Relaxed structures: PtNi3

In PtNi3, one Ni atom in 24 was replaced by Zn, Ge or Ag. All runs used one cell of 32 atoms, in which the atoms and the lattice relaxed.

Zn substituting for Ni in PtNi3 (Pm-3m), 1 in 24, spin-polarized, relaxed in r2SCAN:
{"group": "P4/mmm", "cell": {"a": 7.252, "c": 7.275}, "sites": [["Ni", "1b", 0, 0, 0.5], ["Ni", "1c", 0.5, 0.5, 0], ["Ni", "1d", 0.5, 0.5, 0.5], ["Ni", "2e", 0, 0.5, 0.5], ["Ni", "2f", 0, 0.5, 0], ["Ni", "8s", 0, 0.254, 0.2517], ["Ni", "8t", 0.2504, 0.5, 0.2513], ["Pt", "4j", 0.2516, 0.2516, 0], ["Pt", "4k", 0.2497, 0.2497, 0.5], ["Zn", "1a", 0, 0, 0]]}

Zn substituting for Ni in PtNi3 (Pm-3m), 1 in 24, spin-polarized, relaxed in PBEsol:
{"group": "P4/mmm", "cell": {"a": 7.211, "c": 7.221}, "sites": [["Ni", "1b", 0, 0, 0.5], ["Ni", "1c", 0.5, 0.5, 0], ["Ni", "1d", 0.5, 0.5, 0.5], ["Ni", "2e", 0, 0.5, 0.5], ["Ni", "2f", 0, 0.5, 0], ["Ni", "8s", 0, 0.2531, 0.2512], ["Ni", "8t", 0.2502, 0.5, 0.2513], ["Pt", "4j", 0.2521, 0.2521, 0], ["Pt", "4k", 0.2496, 0.2496, 0.5], ["Zn", "1a", 0, 0, 0]]}

Ge substituting for Ni in PtNi3 (Pm-3m), 1 in 24, spin-polarized, relaxed in r2SCAN:
{"group": "P4/mmm", "cell": {"a": 7.249, "c": 7.298}, "sites": [["Ge", "1a", 0, 0, 0], ["Ni", "1b", 0, 0, 0.5], ["Ni", "1c", 0.5, 0.5, 0], ["Ni", "1d", 0.5, 0.5, 0.5], ["Ni", "2e", 0, 0.5, 0.5], ["Ni", "2f", 0, 0.5, 0], ["Ni", "8s", 0, 0.2531, 0.2528], ["Ni", "8t", 0.2508, 0.5, 0.2512], ["Pt", "4j", 0.251, 0.251, 0], ["Pt", "4k", 0.2502, 0.2502, 0.5]]}

Ge substituting for Ni in PtNi3 (Pm-3m), 1 in 24, spin-polarized, relaxed in PBEsol:
{"group": "P4/mmm", "cell": {"a": 7.203, "c": 7.244}, "sites": [["Ge", "1a", 0, 0, 0], ["Ni", "1b", 0, 0, 0.5], ["Ni", "1c", 0.5, 0.5, 0], ["Ni", "1d", 0.5, 0.5, 0.5], ["Ni", "2e", 0, 0.5, 0.5], ["Ni", "2f", 0, 0.5, 0], ["Ni", "8s", 0, 0.252, 0.2527], ["Ni", "8t", 0.2506, 0.5, 0.2507], ["Pt", "4j", 0.2508, 0.2508, 0], ["Pt", "4k", 0.2502, 0.2502, 0.5]]}

Ag substituting for Ni in PtNi3 (Pm-3m), 1 in 24, spin-polarized, relaxed in r2SCAN:
{"group": "P4/mmm", "cell": {"a": 7.306, "c": 7.249}, "sites": [["Ag", "1a", 0, 0, 0], ["Ni", "1b", 0, 0, 0.5], ["Ni", "1c", 0.5, 0.5, 0], ["Ni", "1d", 0.5, 0.5, 0.5], ["Ni", "2e", 0, 0.5, 0.5], ["Ni", "2f", 0, 0.5, 0], ["Ni", "8s", 0, 0.2608, 0.2523], ["Ni", "8t", 0.2519, 0.5, 0.2534], ["Pt", "4j", 0.2572, 0.2572, 0], ["Pt", "4k", 0.2486, 0.2486, 0.5]]}

Ag substituting for Ni in PtNi3 (Pm-3m), 1 in 24, spin-polarized, relaxed in PBEsol:
{"group": "P4/mmm", "cell": {"a": 7.262, "c": 7.2}, "sites": [["Ag", "1a", 0, 0, 0], ["Ni", "1b", 0, 0, 0.5], ["Ni", "1c", 0.5, 0.5, 0], ["Ni", "1d", 0.5, 0.5, 0.5], ["Ni", "2e", 0, 0.5, 0.5], ["Ni", "2f", 0, 0.5, 0], ["Ni", "8s", 0, 0.2593, 0.2523], ["Ni", "8t", 0.2514, 0.5, 0.2533], ["Pt", "4j", 0.2571, 0.2571, 0], ["Pt", "4k", 0.2489, 0.2489, 0.5]]}
